Relaxed structures: Al23RhO36

A second Rh atom was put on Al sites at different distances from the first, in Rh-doped Al2O3. All runs used one cell of 60 atoms, in which the atoms and the lattice relaxed.

Al11RhO18 (P-1), far pair, relaxed in PBEsol:
{"group": "P-1", "cell": {"a": 8.411, "b": 8.412, "c": 10.132, "alpha": 100.91, "beta": 105.55, "gamma": 116.68}, "sites": [["Al", "2i", 0.0181, 0.2579, 0.9421], ["Al", "2i", 0.08, 0.5112, 0.2524], ["Al", "2i", 0.0934, 0.1569, 0.2483], ["Al", "2i", 0.1481, 0.4073, 0.5585], ["Al", "2i", 0.1853, 0.9239, 0.4408], ["Al", "2i", 0.242, 0.1786, 0.7516], ["Al", "2i", 0.3157, 0.0776, 0.0604], ["Al", "2i", 0.3517, 0.5899, 0.9424], ["Al", "2i", 0.4071, 0.8383, 0.2509], ["Al", "2i", 0.4251, 0.4902, 0.2484], ["Al", "2i", 0.4844, 0.7435, 0.5569], ["O", "2i", 0.0285, 0.9946, 0.3566], ["O", "2i", 0.0456, 0.3328, 0.3601], ["O", "2i", 0.0483, 0.6735, 0.3873], ["O", "2i", 0.1217, 0.9937, 0.117], ["O", "2i", 0.1356, 0.3399, 0.1393], ["O", "2i", 0.1383, 0.6728, 0.1458], ["O", "2i", 0.1854, 0.6508, 0.859], ["O", "2i", 0.1952, 0.002, 0.8636], ["O", "2i", 0.2109, 0.3386, 0.8833], ["O", "2i", 0.2939, 0.6546, 0.6141], ["O", "2i", 0.3048, 0.3386, 0.6444], ["O", "2i", 0.3069, 0.0195, 0.6395], ["O", "2i", 0.3608, 0.327, 0.3555], ["O", "2i", 0.3678, 0.6595, 0.3591], ["O", "2i", 0.3789, 0.0051, 0.3835], ["O", "2i", 0.4576, 0.3278, 0.1178], ["O", "2i", 0.4584, 0.991, 0.1382], ["O", "2i", 0.4664, 0.6701, 0.1393], ["Rh", "2i", 0.2517, 0.8282, 0.7462]]}

Al11RhO18 (P-1), far pair, relaxed in r2SCAN:
{"group": "P-1", "cell": {"a": 8.405, "b": 8.405, "c": 10.121, "alpha": 100.73, "beta": 105.64, "gamma": 116.8}, "sites": [["Al", "2i", 0.0184, 0.2573, 0.9417], ["Al", "2i", 0.08, 0.5116, 0.2524], ["Al", "2i", 0.0935, 0.1569, 0.2483], ["Al", "2i", 0.1481, 0.4072, 0.5583], ["Al", "2i", 0.1857, 0.9238, 0.4407], ["Al", "2i", 0.2419, 0.1787, 0.7515], ["Al", "2i", 0.3144, 0.0784, 0.0604], ["Al", "2i", 0.352, 0.5889, 0.9424], ["Al", "2i", 0.4066, 0.8383, 0.2507], ["Al", "2i", 0.425, 0.4902, 0.2484], ["Al", "2i", 0.4844, 0.7435, 0.5566], ["O", "2i", 0.029, 0.9938, 0.3561], ["O", "2i", 0.047, 0.333, 0.3605], ["O", "2i", 0.0484, 0.6739, 0.3879], ["O", "2i", 0.121, 0.9939, 0.117], ["O", "2i", 0.1349, 0.3402, 0.1387], ["O", "2i", 0.1378, 0.6742, 0.1468], ["O", "2i", 0.1852, 0.648, 0.8587], ["O", "2i", 0.1955, 0.0022, 0.8641], ["O", "2i", 0.2114, 0.3381, 0.8835], ["O", "2i", 0.2939, 0.6537, 0.613], ["O", "2i", 0.3047, 0.3396, 0.6452], ["O", "2i", 0.3069, 0.0205, 0.639], ["O", "2i", 0.361, 0.326, 0.3548], ["O", "2i", 0.3681, 0.6593, 0.3591], ["O", "2i", 0.3792, 0.0054, 0.3837], ["O", "2i", 0.4557, 0.9912, 0.1381], ["O", "2i", 0.4577, 0.328, 0.1179], ["O", "2i", 0.4657, 0.6703, 0.1389], ["Rh", "2i", 0.2524, 0.8278, 0.7464]]}

Al11RhO18 (P-1), far pair, relaxed in r2SCAN+rVV10:
{"group": "P-1", "cell": {"a": 8.388, "b": 8.389, "c": 10.1, "alpha": 100.82, "beta": 105.58, "gamma": 116.76}, "sites": [["Al", "2i", 0.0183, 0.2576, 0.9419], ["Al", "2i", 0.0801, 0.5115, 0.2523], ["Al", "2i", 0.0935, 0.157, 0.2485], ["Al", "2i", 0.1481, 0.407, 0.5581], ["Al", "2i", 0.1857, 0.924, 0.4408], ["Al", "2i", 0.2419, 0.1785, 0.7513], ["Al", "2i", 0.3146, 0.0781, 0.0603], ["Al", "2i", 0.3519, 0.5892, 0.9425], ["Al", "2i", 0.4066, 0.8381, 0.2505], ["Al", "2i", 0.4251, 0.4903, 0.2486], ["Al", "2i", 0.4845, 0.7432, 0.5564], ["O", "2i", 0.0289, 0.9945, 0.3568], ["O", "2i", 0.0467, 0.3332, 0.3604], ["O", "2i", 0.0483, 0.6738, 0.3877], ["O", "2i", 0.1213, 0.9939, 0.1172], ["O", "2i", 0.1353, 0.3399, 0.1388], ["O", "2i", 0.1378, 0.6735, 0.1461], ["O", "2i", 0.1851, 0.6489, 0.8595], ["O", "2i", 0.1951, 0.0026, 0.8641], ["O", "2i", 0.2112, 0.3382, 0.8832], ["O", "2i", 0.2942, 0.6537, 0.6133], ["O", "2i", 0.3046, 0.3388, 0.6445], ["O", "2i", 0.3072, 0.0204, 0.6391], ["O", "2i", 0.361, 0.3267, 0.3556], ["O", "2i", 0.3679, 0.6595, 0.359], ["O", "2i", 0.379, 0.0053, 0.3834], ["O", "2i", 0.4557, 0.9901, 0.1371], ["O", "2i", 0.4579, 0.328, 0.1182], ["O", "2i", 0.4661, 0.6701, 0.139], ["Rh", "2i", 0.2526, 0.828, 0.7467]]}

Al2O3 (Cm), relaxed in HSE06:
{"group": "Cm", "cell": {"a": 14.176, "b": 8.732, "c": 11.231, "beta": 126.16}, "sites": [["Al", "2a", 0.0903, 0, 0.9423], ["Al", "2a", 0.0903, 0, 0.4425], ["Al", "2a", 0.1579, 0.5, 0.2494], ["Al", "2a", 0.1579, 0.5, 0.7494], ["Al", "2a", 0.3419, 0, 0.2504], ["Al", "2a", 0.342, 0, 0.7507], ["Al", "2a", 0.4096, 0.5, 0.0576], ["Al", "2a", 0.4097, 0.5, 0.5576], ["Al", "4b", 0.0903, 0.3335, 0.4424], ["Al", "4b", 0.0904, 0.3334, 0.9425], ["Al", "4b", 0.158, 0.1667, 0.7494], ["Al", "4b", 0.158, 0.1667, 0.2494], ["Al", "4b", 0.342, 0.3334, 0.7506], ["Al", "4b", 0.3421, 0.3333, 0.2506], ["Al", "4b", 0.4097, 0.1667, 0.0577], ["Al", "4b", 0.4097, 0.1666, 0.5576], ["O", "2a", 0.0048, 0.5, 0.3832], ["O", "2a", 0.0051, 0.5, 0.8837], ["O", "2a", 0.1604, 0, 0.356], ["O", "2a", 0.1605, 0, 0.856], ["O", "2a", 0.1734, 0, 0.1397], ["O", "2a", 0.1735, 0, 0.6399], ["O", "2a", 0.3265, 0.5, 0.8601], ["O", "2a", 0.3265, 0.5, 0.3601], ["O", "2a", 0.3393, 0.5, 0.1436], ["O", "2a", 0.3395, 0.5, 0.6438], ["O", "2a", 0.4949, 0, 0.1163], ["O", "2a", 0.4949, 0, 0.6164], ["O", "4b", 0.0051, 0.1667, 0.8834], ["O", "4b", 0.0052, 0.1667, 0.3839], ["O", "4b", 0.1606, 0.3333, 0.8562], ["O", "4b", 0.1606, 0.3333, 0.3562], ["O", "4b", 0.1735, 0.3334, 0.6399], ["O", "4b", 0.1736, 0.3335, 0.1399], ["O", "4b", 0.3267, 0.1668, 0.8603], ["O", "4b", 0.3267, 0.1666, 0.3601], ["O", "4b", 0.3392, 0.1666, 0.1437], ["O", "4b", 0.3397, 0.1667, 0.6441], ["O", "4b", 0.4949, 0.3333, 0.6165], ["O", "4b", 0.495, 0.3334, 0.1165]]}

Al2O3 (Cm), relaxed in PBEsol:
{"group": "Cm", "cell": {"a": 14.207, "b": 8.757, "c": 11.27, "beta": 126.24}, "sites": [["Al", "2a", 0.0908, 0, 0.9428], ["Al", "2a", 0.0908, 0, 0.4426], ["Al", "2a", 0.158, 0.5, 0.7493], ["Al", "2a", 0.158, 0.5, 0.2493], ["Al", "2a", 0.3419, 0, 0.7507], ["Al", "2a", 0.342, 0, 0.2508], ["Al", "2a", 0.4091, 0.5, 0.5572], ["Al", "2a", 0.4092, 0.5, 0.0574], ["Al", "4b", 0.0908, 0.3333, 0.4428], ["Al", "4b", 0.0909, 0.3333, 0.9426], ["Al", "4b", 0.158, 0.1666, 0.7493], ["Al", "4b", 0.158, 0.1667, 0.2494], ["Al", "4b", 0.342, 0.3333, 0.2507], ["Al", "4b", 0.342, 0.3334, 0.7507], ["Al", "4b", 0.4091, 0.1667, 0.0573], ["Al", "4b", 0.4092, 0.1667, 0.5573], ["O", "2a", 0.0049, 0.5, 0.8833], ["O", "2a", 0.005, 0.5, 0.3834], ["O", "2a", 0.1616, 0, 0.8569], ["O", "2a", 0.1617, 0, 0.3568], ["O", "2a", 0.1732, 0, 0.6402], ["O", "2a", 0.1732, 0, 0.1404], ["O", "2a", 0.3267, 0.5, 0.8597], ["O", "2a", 0.3267, 0.5, 0.3596], ["O", "2a", 0.3382, 0.5, 0.643], ["O", "2a", 0.3383, 0.5, 0.1432], ["O", "2a", 0.495, 0, 0.1166], ["O", "2a", 0.4951, 0, 0.6168], ["O", "4b", 0.005, 0.1667, 0.3834], ["O", "4b", 0.005, 0.1667, 0.8835], ["O", "4b", 0.1616, 0.3334, 0.3568], ["O", "4b", 0.1617, 0.3333, 0.8567], ["O", "4b", 0.1732, 0.3333, 0.1403], ["O", "4b", 0.1733, 0.3333, 0.6404], ["O", "4b", 0.3267, 0.1667, 0.3597], ["O", "4b", 0.3268, 0.1667, 0.8596], ["O", "4b", 0.3383, 0.1665, 0.1431], ["O", "4b", 0.3383, 0.1667, 0.6432], ["O", "4b", 0.4951, 0.3334, 0.6166], ["O", "4b", 0.4951, 0.3333, 0.1167]]}

Al2O3 (Cm), relaxed in r2SCAN:
{"group": "Cm", "cell": {"a": 14.186, "b": 8.733, "c": 11.242, "beta": 126.18}, "sites": [["Al", "2a", 0.0905, 0, 0.9426], ["Al", "2a", 0.0905, 0, 0.4426], ["Al", "2a", 0.1579, 0.5, 0.7494], ["Al", "2a", 0.1581, 0.5, 0.2495], ["Al", "2a", 0.342, 0, 0.2505], ["Al", "2a", 0.3421, 0, 0.7506], ["Al", "2a", 0.4096, 0.5, 0.0574], ["Al", "2a", 0.4096, 0.5, 0.5575], ["Al", "4b", 0.0904, 0.3333, 0.4425], ["Al", "4b", 0.0905, 0.3333, 0.9426], ["Al", "4b", 0.158, 0.1667, 0.2494], ["Al", "4b", 0.158, 0.1667, 0.7494], ["Al", "4b", 0.342, 0.3333, 0.2505], ["Al", "4b", 0.3421, 0.3333, 0.7506], ["Al", "4b", 0.4096, 0.1666, 0.5574], ["Al", "4b", 0.4096, 0.1666, 0.0574], ["O", "2a", 0.0049, 0.5, 0.3832], ["O", "2a", 0.005, 0.5, 0.8838], ["O", "2a", 0.1606, 0, 0.3563], ["O", "2a", 0.1606, 0, 0.8563], ["O", "2a", 0.1734, 0, 0.14], ["O", "2a", 0.1735, 0, 0.64], ["O", "2a", 0.3265, 0.5, 0.86], ["O", "2a", 0.3267, 0.5, 0.3601], ["O", "2a", 0.3393, 0.5, 0.6437], ["O", "2a", 0.3395, 0.5, 0.1439], ["O", "2a", 0.495, 0, 0.6165], ["O", "2a", 0.4951, 0, 0.1164], ["O", "4b", 0.005, 0.1666, 0.3835], ["O", "4b", 0.005, 0.1667, 0.8835], ["O", "4b", 0.1606, 0.3333, 0.3562], ["O", "4b", 0.1606, 0.3333, 0.8562], ["O", "4b", 0.1733, 0.3333, 0.1399], ["O", "4b", 0.1735, 0.3334, 0.64], ["O", "4b", 0.3266, 0.1665, 0.36], ["O", "4b", 0.3266, 0.1666, 0.8601], ["O", "4b", 0.3393, 0.1666, 0.1437], ["O", "4b", 0.3393, 0.1667, 0.6437], ["O", "4b", 0.495, 0.3333, 0.6165], ["O", "4b", 0.495, 0.3333, 0.1165]]}

Al2O3 (Cm), relaxed in r2SCAN+rVV10:
{"group": "Cm", "cell": {"a": 14.158, "b": 8.712, "c": 11.223, "beta": 126.21}, "sites": [["Al", "2a", 0.0905, 0, 0.4427], ["Al", "2a", 0.0907, 0, 0.9427], ["Al", "2a", 0.1581, 0.5, 0.7496], ["Al", "2a", 0.1584, 0.5, 0.2499], ["Al", "2a", 0.3418, 0, 0.2503], ["Al", "2a", 0.3419, 0, 0.7504], ["Al", "2a", 0.4093, 0.5, 0.0573], ["Al", "2a", 0.4095, 0.5, 0.5573], ["Al", "4b", 0.0906, 0.3334, 0.4427], ["Al", "4b", 0.0907, 0.3334, 0.9427], ["Al", "4b", 0.1582, 0.1665, 0.7496], ["Al", "4b", 0.1582, 0.1667, 0.2497], ["Al", "4b", 0.3417, 0.3334, 0.2502], ["Al", "4b", 0.3418, 0.3334, 0.7504], ["Al", "4b", 0.4093, 0.1666, 0.5571], ["Al", "4b", 0.4094, 0.1667, 0.0574], ["O", "2a", 0.0046, 0.5, 0.3829], ["O", "2a", 0.0047, 0.5, 0.8833], ["O", "2a", 0.1613, 0, 0.357], ["O", "2a", 0.1618, 0, 0.8574], ["O", "2a", 0.1732, 0, 0.14], ["O", "2a", 0.1734, 0, 0.6401], ["O", "2a", 0.3266, 0.5, 0.8599], ["O", "2a", 0.3269, 0.5, 0.3599], ["O", "2a", 0.3383, 0.5, 0.1427], ["O", "2a", 0.3388, 0.5, 0.6431], ["O", "2a", 0.4952, 0, 0.617], ["O", "2a", 0.4955, 0, 0.117], ["O", "4b", 0.0046, 0.1667, 0.3831], ["O", "4b", 0.0047, 0.1667, 0.883], ["O", "4b", 0.1615, 0.3333, 0.3572], ["O", "4b", 0.1615, 0.3332, 0.8571], ["O", "4b", 0.1732, 0.3334, 0.1401], ["O", "4b", 0.1733, 0.3332, 0.6402], ["O", "4b", 0.3267, 0.1668, 0.3598], ["O", "4b", 0.3267, 0.1667, 0.86], ["O", "4b", 0.3383, 0.1667, 0.1428], ["O", "4b", 0.3384, 0.1667, 0.6429], ["O", "4b", 0.4953, 0.3332, 0.6169], ["O", "4b", 0.4954, 0.3334, 0.1169]]}
